ZrMoSiN (R3m)

ZrMoSiN was derived from ZrNbSiN (R3m; itself made from ZrTaCN by substitution) by replacing Nb by Mo.

Method
The DFT code relaxed the cell in LDA, with the DFT code's soft PAW datasets, plane waves to 420 eV, Gaussian smearing of 0.1 eV. A copy was also relaxed with the machine-learned potential MACE-MPA-0 and r2SCAN.

Computing times, on virtual CPUs of a shared Intel Xeon (Granite Rapids) server
Method | k-points | One run
LDA | 12×12×12 | 2 min on 1 CPU
r2SCAN | 12×12×12 | 2 min on 1 CPU
MACE-MPA-0 | n/a | 1 s on 1 CPU
One run is the wall time to compute the 4-atom cell from scratch, at fixed geometry with those k-points, plus any analysis of its bands, orbitals and charges, which differs between methods.

A machine-learned potential finds that this structure, once disturbed, distorts and gains at least 38 meV per atom. The density of states is a broadened average over interpolated bands, and can be 20% or more from the value at the Fermi level itself. The Fermi velocity is from interpolated bands, which at times puts it 10 to 20% too low.

Structure
The crystal is trigonal (R3m). Its primitive cell in fractional coordinates:
a, b, c = 3.168, 3.168, 6.568 Å; α, β, γ = 90°, 103.96°, 120°
N 0.9888 0.4944 0.4832
Si 0.0145 0.0073 0.0218
Zr 0.451 0.2255 0.6766
Mo 0.5457 0.7728 0.3185

Properties
Property | Method and value
Formation energy (eV/atom) | LDA gives −0.790, MACE-MPA-0 gives −0.562, r2SCAN gives −0.583
Volume per atom (Å³) | LDA gives 13.71, MACE-MPA-0 gives 14.35, r2SCAN gives 14.28
Bulk modulus (GPa) | MACE-MPA-0 gives 95
Density of states at E_F (states/eV per atom) | LDA gives 0.72, r2SCAN gives 0.69
Highest phonon at Γ (cm⁻¹) | LDA gives 580, MACE-MPA-0 gives 356
Mean Fermi velocity (10⁵ m/s) | LDA gives 3.2, r2SCAN gives 3.1

It has no band gap in LDA, and the states at the Fermi level are mainly Mo d and Zr d.

Stability
At 0 K, LDA finds no imaginary vibration at the zone centre, though MACE-MPA-0 finds it unstable, with imaginary vibration in a supercell of 16 atoms (down to 93i cm⁻¹).